Relaxed structures: PdNb2S6

In PdNb2S6, one S atom in 18 (site 2 of 3) was replaced by Br, Te or Bi. All runs used one cell of 27 atoms, in which the atoms and the lattice relaxed.

PdNb2S6 (C2/m), relaxed in r2SCAN+D3(BJ)-ATM:
{"group": "C2/m", "cell": {"a": 11.933, "b": 3.281, "c": 10.001, "beta": 116.01}, "sites": [["Nb", "4i", 0.1844, 0.5, 0.2926], ["Pd", "2a", 0, 0, 0], ["S", "4i", 0.0121, 0, 0.24], ["S", "4i", 0.1604, 0.5, 0.5401], ["S", "4i", 0.2169, 0, 0.1268]]}

Br substituting for S (site 2 of 3) in PdNb2S6 (C2/m), 1 in 18, relaxed in r2SCAN+D3(BJ):
27
Lattice="-5.9811 -4.9379 0.0064 -5.9811 4.9379 0.0064 4.5161 0 -8.9927" pbc="T T T"
Pd -1.474 -1.668 -8.972
Pd -1.474 1.668 -8.972
Br -5.202 0 -7.916
S 0.542 -1.632 -7.801
S 0.542 1.632 -7.801
S -8.35 0 -6.862
S -2.427 -1.652 -6.831
S -2.427 1.652 -6.831
Nb -6.601 -1.694 -6.332
Nb -0.615 0 -6.343
Nb -6.601 1.694 -6.332
S -5.501 0 -4.85
S -5.479 -3.296 -4.831
S -5.479 3.296 -4.831
S -1.996 -3.28 -4.139
S -2 0 -4.123
S -1.996 3.28 -4.139
Nb -0.876 -1.651 -2.628
Nb -6.856 0 -2.626
Nb -0.876 1.651 -2.628
S 0.931 0 -2.178
S -5.044 -1.643 -2.123
S -5.044 1.643 -2.123
S -7.998 -1.651 -1.168
S -7.998 1.651 -1.168
S -1.997 0 -1.136
Pd 0.012 0 -0.047

Br substituting for S (site 2 of 3) in PdNb2S6 (C2/m), 1 in 18, relaxed in rVV10:
27
Lattice="-6.0282 -4.9917 0.0227 -6.0282 4.9917 0.0227 4.576 0 -9.1481" pbc="T T T"
Pd -1.46 -1.688 -9.11
Pd -1.46 1.688 -9.11
Br -5.195 0 -8.019
S 0.591 -1.649 -7.91
S 0.591 1.649 -7.91
S -8.401 0 -6.95
S -2.432 -1.669 -6.933
S -2.432 1.669 -6.933
Nb -6.631 -1.715 -6.414
Nb -0.595 0 -6.441
Nb -6.631 1.715 -6.414
S -5.495 -3.332 -4.883
S -5.517 0 -4.907
S -5.495 3.332 -4.883
S -2.015 -3.316 -4.207
S -2.021 0 -4.191
S -2.015 3.316 -4.207
Nb -0.883 -1.669 -2.669
Nb -6.906 0 -2.651
Nb -0.883 1.669 -2.669
S 0.946 0 -2.215
S -5.072 -1.662 -2.141
S -5.072 1.662 -2.141
S -8.078 -1.668 -1.179
S -2.039 0 -1.167
S -8.078 1.668 -1.179
Pd 0.006 0 -0.05

Br substituting for S (site 2 of 3) in PdNb2S6 (C2/m), 1 in 18, relaxed in r2SCAN+D3(BJ)-ATM:
27
Lattice="-6.0509 -4.9463 0.0279 -6.0509 4.9463 0.0279 4.601 0 -9.0248" pbc="T T T"
Pd -1.461 -1.67 -8.983
Pd -1.461 1.67 -8.983
Br -5.246 0 -7.905
S 0.556 -1.634 -7.807
S 0.556 1.634 -7.807
S -8.402 0 -6.852
S -2.415 -1.655 -6.841
S -2.415 1.655 -6.841
Nb -0.604 0 -6.35
Nb -6.657 -1.698 -6.318
Nb -6.657 1.698 -6.318
S -5.543 -3.302 -4.812
S -5.563 0 -4.833
S -5.543 3.302 -4.812
S -1.988 -3.286 -4.146
S -1.993 0 -4.128
S -1.988 3.286 -4.146
Nb -0.875 -1.654 -2.631
Nb -6.925 0 -2.609
Nb -0.875 1.654 -2.631
S 0.932 0 -2.181
S -5.114 -1.646 -2.102
S -5.114 1.646 -2.102
S -8.07 -1.652 -1.149
S -1.994 0 -1.137
S -8.07 1.652 -1.149
Pd 0.018 0 -0.047

Br substituting for S (site 2 of 3) in PdNb2S6 (C2/m), 1 in 18, relaxed in HSE06+D3(BJ):
27
Lattice="-5.7468 -4.8759 -0.0387 -5.7468 4.8759 -0.0387 4.2715 0 -8.8161" pbc="T T T"
Pd -1.481 -1.644 -8.842
Pd -1.481 1.644 -8.842
Br -5.022 0 -7.841
S 0.526 -1.615 -7.696
S 0.526 1.615 -7.696
S -8.131 0 -6.787
S -2.427 -1.629 -6.715
S -2.427 1.629 -6.715
Nb -6.383 -1.671 -6.289
Nb -0.622 0 -6.257
Nb -6.383 1.671 -6.289
S -5.262 -3.253 -4.807
S -5.285 0 -4.821
S -5.262 3.253 -4.807
S -1.987 -3.239 -4.078
S -1.986 0 -4.069
S -1.987 3.239 -4.078
Nb -0.868 -1.628 -2.588
Nb -6.616 0 -2.628
Nb -0.868 1.628 -2.588
S -4.815 -1.623 -2.152
S 0.926 0 -2.156
S -4.815 1.623 -2.152
S -7.75 -1.634 -1.19
S -7.75 1.634 -1.19
S -1.992 0 -1.118
Pd 0.005 0 -0.041

Te substituting for S (site 2 of 3) in PdNb2S6 (C2/m), 1 in 18, relaxed in r2SCAN+D3(BJ):
27
Lattice="-6.0276 -4.9419 0.0431 -6.0276 4.9419 0.0431 4.6071 0 -9.0769" pbc="T T T"
Pd -1.423 -1.647 -9.02
Pd -1.423 1.647 -9.02
Te -5.123 0 -7.967
S 0.592 -1.616 -7.838
S 0.592 1.616 -7.838
S -2.37 -1.644 -6.877
S -8.344 0 -6.877
S -2.37 1.644 -6.877
Nb -0.56 0 -6.37
Nb -6.586 -1.687 -6.307
Nb -6.586 1.687 -6.307
S -5.501 -3.306 -4.791
S -5.518 0 -4.807
S -5.501 3.306 -4.791
S -1.985 -3.295 -4.155
S -1.984 0 -4.179
S -1.985 3.295 -4.155
Nb -0.895 -1.637 -2.651
Nb -0.895 1.637 -2.651
Nb -6.909 0 -2.593
S 0.926 0 -2.187
S -5.1 -1.652 -2.093
S -5.1 1.652 -2.093
S -2.075 0 -1.209
S -8.038 -1.657 -1.123
S -8.038 1.657 -1.123
Pd -0.021 0 -0.058

Te substituting for S (site 2 of 3) in PdNb2S6 (C2/m), 1 in 18, relaxed in rVV10:
27
Lattice="-6.0852 -4.9942 0.0656 -6.0852 4.9942 0.0656 4.6839 0 -9.2362" pbc="T T T"
Pd -1.401 -1.668 -9.156
Pd -1.401 1.668 -9.156
Te -5.121 0 -8.06
S 0.647 -1.632 -7.944
S 0.647 1.632 -7.944
S -2.37 -1.661 -6.979
S -8.407 0 -6.956
S -2.37 1.661 -6.979
Nb -0.537 0 -6.467
Nb -6.625 -1.705 -6.381
Nb -6.625 1.705 -6.381
S -5.543 0 -4.855
S -5.524 -3.339 -4.837
S -5.524 3.339 -4.837
S -2.001 -3.33 -4.22
S -2.001 0 -4.249
S -2.001 3.33 -4.22
Nb -0.897 -1.653 -2.69
Nb -0.897 1.653 -2.69
Nb -6.967 0 -2.608
S 0.946 0 -2.22
S -5.134 -1.67 -2.103
S -5.134 1.67 -2.103
S -2.116 0 -1.245
S -8.126 -1.675 -1.129
S -8.126 1.675 -1.129
Pd -0.029 0 -0.059

Te substituting for S (site 2 of 3) in PdNb2S6 (C2/m), 1 in 18, relaxed in r2SCAN+D3(BJ)-ATM:
27
Lattice="-6.0981 -4.9505 0.0632 -6.0981 4.9505 0.0632 4.6911 0 -9.11" pbc="T T T"
Pd -1.411 -1.648 -9.032
Pd -1.411 1.648 -9.032
Te -5.171 0 -7.957
S 0.603 -1.617 -7.845
S 0.603 1.617 -7.845
S -2.359 -1.647 -6.889
S -8.399 0 -6.873
S -2.359 1.647 -6.889
Nb -0.552 0 -6.376
Nb -6.643 -1.69 -6.296
Nb -6.643 1.69 -6.296
S -5.566 -3.311 -4.776
S -5.581 0 -4.792
S -5.566 3.311 -4.776
S -1.978 -3.301 -4.164
S -1.98 0 -4.186
S -1.978 3.301 -4.164
Nb -0.893 -1.64 -2.655
Nb -0.893 1.64 -2.655
Nb -6.979 0 -2.578
S 0.928 0 -2.192
S -5.17 -1.654 -2.072
S -5.17 1.654 -2.072
S -2.072 0 -1.213
S -8.109 -1.659 -1.107
S -8.109 1.659 -1.107
Pd -0.016 0 -0.061

Te substituting for S (site 2 of 3) in PdNb2S6 (C2/m), 1 in 18, relaxed in HSE06+D3(BJ):
27
Lattice="-5.7612 -4.8866 -0.0107 -5.7612 4.8866 -0.0107 4.3237 0 -8.9027" pbc="T T T"
Pd -1.433 -1.634 -8.899
Pd -1.433 1.634 -8.899
Te -4.923 0 -7.92
S 0.573 -1.606 -7.741
S 0.573 1.606 -7.741
S -2.368 -1.619 -6.765
S -8.092 0 -6.818
S -2.368 1.619 -6.765
Nb -6.338 -1.67 -6.269
Nb -0.562 0 -6.287
Nb -6.338 1.67 -6.269
S -5.248 -3.269 -4.777
S -5.268 0 -4.794
S -5.248 3.269 -4.777
S -1.982 -3.258 -4.1
S -1.972 0 -4.134
S -1.982 3.258 -4.1
Nb -0.895 -1.615 -2.619
Nb -6.644 0 -2.614
Nb -0.895 1.615 -2.619
S 0.913 0 -2.169
S -4.847 -1.636 -2.136
S -4.847 1.636 -2.136
S -7.754 -1.641 -1.153
S -2.08 0 -1.2
S -7.754 1.641 -1.153
Pd -0.046 0 -0.06

Bi substituting for S (site 2 of 3) in PdNb2S6 (C2/m), 1 in 18, relaxed in r2SCAN+D3(BJ):
27
Lattice="-6.0699 -4.875 0.1275 -6.0699 4.875 0.1275 4.7625 0 -9.1467" pbc="T T T"
Pd -1.309 -1.669 -8.988
Pd -1.309 1.669 -8.988
Bi -4.83 0 -8.129
S 0.717 -1.781 -7.829
S 0.717 1.781 -7.829
S -2.299 -1.593 -6.863
S -2.299 1.593 -6.863
S -8.375 0 -6.776
Nb -0.456 0 -6.384
Nb -6.627 -1.603 -6.182
Nb -6.627 1.603 -6.182
S -5.495 -3.255 -4.692
S -5.517 0 -4.716
S -5.495 3.255 -4.692
S -1.888 0 -4.219
S -1.966 -3.248 -4.127
S -1.966 3.248 -4.127
Nb -0.848 -1.609 -2.635
Nb -0.848 1.609 -2.635
Nb -6.904 0 -2.475
S 0.988 0 -2.133
S -5.107 -1.635 -1.974
S -5.107 1.635 -1.974
S -2.109 0 -1.267
S -8.078 -1.624 -1.019
S -8.078 1.624 -1.019
Pd -0.027 0 -0.019

Bi substituting for S (site 2 of 3) in PdNb2S6 (C2/m), 1 in 18, relaxed in rVV10:
27
Lattice="-6.1416 -4.9343 0.1661 -6.1416 4.9343 0.1661 4.8731 0 -9.3287" pbc="T T T"
Pd -1.264 -1.691 -9.13
Pd -1.264 1.691 -9.13
Bi -4.83 0 -8.203
S 0.791 -1.792 -7.934
S 0.791 1.792 -7.934
S -2.282 -1.613 -6.973
S -2.282 1.613 -6.973
S -8.433 0 -6.846
Nb -0.418 0 -6.481
Nb -6.663 -1.627 -6.244
Nb -6.663 1.627 -6.244
S -5.54 0 -4.754
S -5.521 -3.293 -4.721
S -5.521 3.293 -4.721
S -1.899 0 -4.294
S -1.971 -3.289 -4.199
S -1.971 3.289 -4.199
Nb -0.849 -1.627 -2.679
Nb -0.849 1.627 -2.679
Nb -6.971 0 -2.476
S 1.005 0 -2.17
S -5.153 -1.656 -1.968
S -5.153 1.656 -1.968
S -2.155 0 -1.317
S -8.175 -1.647 -1.013
S -8.175 1.647 -1.013
Pd -0.044 0 -0.022

Bi substituting for S (site 2 of 3) in PdNb2S6 (C2/m), 1 in 18, relaxed in r2SCAN+D3(BJ)-ATM:
27
Lattice="-6.1334 -4.8841 0.1506 -6.1334 4.8841 0.1506 4.8462 0 -9.1895" pbc="T T T"
Pd -1.288 -1.671 -9.006
Pd -1.288 1.671 -9.006
Bi -4.88 0 -8.123
S 0.74 -1.783 -7.843
S 0.74 1.783 -7.843
S -2.276 -1.598 -6.881
S -2.276 1.598 -6.881
S -8.412 0 -6.775
Nb -0.438 0 -6.396
Nb -6.665 -1.605 -6.172
Nb -6.665 1.605 -6.172
S -5.55 -3.262 -4.676
S -5.576 0 -4.69
S -5.55 3.262 -4.676
S -1.878 0 -4.234
S -1.955 -3.256 -4.139
S -1.955 3.256 -4.139
Nb -0.849 -1.612 -2.643
Nb -0.849 1.612 -2.643
Nb -6.969 0 -2.455
S 0.986 0 -2.141
S -5.172 -1.639 -1.951
S -5.172 1.639 -1.951
S -2.115 0 -1.28
S -8.14 -1.629 -0.998
S -8.14 1.629 -0.998
Pd -0.03 0 -0.028

Bi substituting for S (site 2 of 3) in PdNb2S6 (C2/m), 1 in 18, relaxed in HSE06+D3(BJ):
27
Lattice="-5.8478 -4.8077 0.0939 -5.8478 4.8077 0.0939 4.5413 0 -8.9742" pbc="T T T"
Pd -1.305 -1.647 -8.852
Pd -1.305 1.647 -8.852
Bi -4.648 0 -8.044
S 0.708 -1.762 -7.714
S 0.708 1.762 -7.714
S -2.293 -1.566 -6.742
S -8.174 0 -6.676
S -2.293 1.566 -6.742
Nb -0.455 0 -6.296
Nb -6.422 -1.571 -6.118
Nb -6.422 1.571 -6.118
S -5.279 -3.207 -4.651
S -5.3 0 -4.669
S -5.279 3.207 -4.651
S -1.865 0 -4.164
S -1.955 -3.203 -4.063
S -1.955 3.203 -4.063
Nb -0.832 -1.582 -2.592
Nb -0.832 1.582 -2.592
Nb -6.66 0 -2.467
S 0.989 0 -2.1
S -4.879 -1.617 -1.989
S -4.879 1.617 -1.989
S -2.106 0 -1.25
S -7.839 -1.605 -1.041
S -7.839 1.605 -1.041
Pd -0.057 0 -0.011
